Relaxed structures: Mn2PBr

In Mn2PBr, every Mn atom was replaced by Fe, Co or Zn. Each began in the structure of Mn2PBr, and the atoms and the lattice relaxed within its symmetry.

Zn2PBr (P3m1), relaxed in rev-vdW-DF2 (VASP):
{"group": "P3m1", "cell": {"a": 4.008, "c": 6.906}, "sites": [["Br", "1c", "2/3", "1/3", 0.8731], ["P", "1b", "1/3", "2/3", 0.3934], ["Zn", "1b", "1/3", "2/3", 0.0658], ["Zn", "1c", "2/3", "1/3", 0.4177]]}

Zn2PBr (P3m1), held on the lattice of Mn2PBr, relaxed in rev-vdW-DF2 (VASP):
{"group": "P3m1", "cell": {"a": 3.87, "c": 6.614}, "sites": [["Br", "1c", "2/3", "1/3", 0.8615], ["P", "1b", "1/3", "2/3", 0.3993], ["Zn", "1b", "1/3", "2/3", 0.0619], ["Zn", "1c", "2/3", "1/3", 0.4273]]}
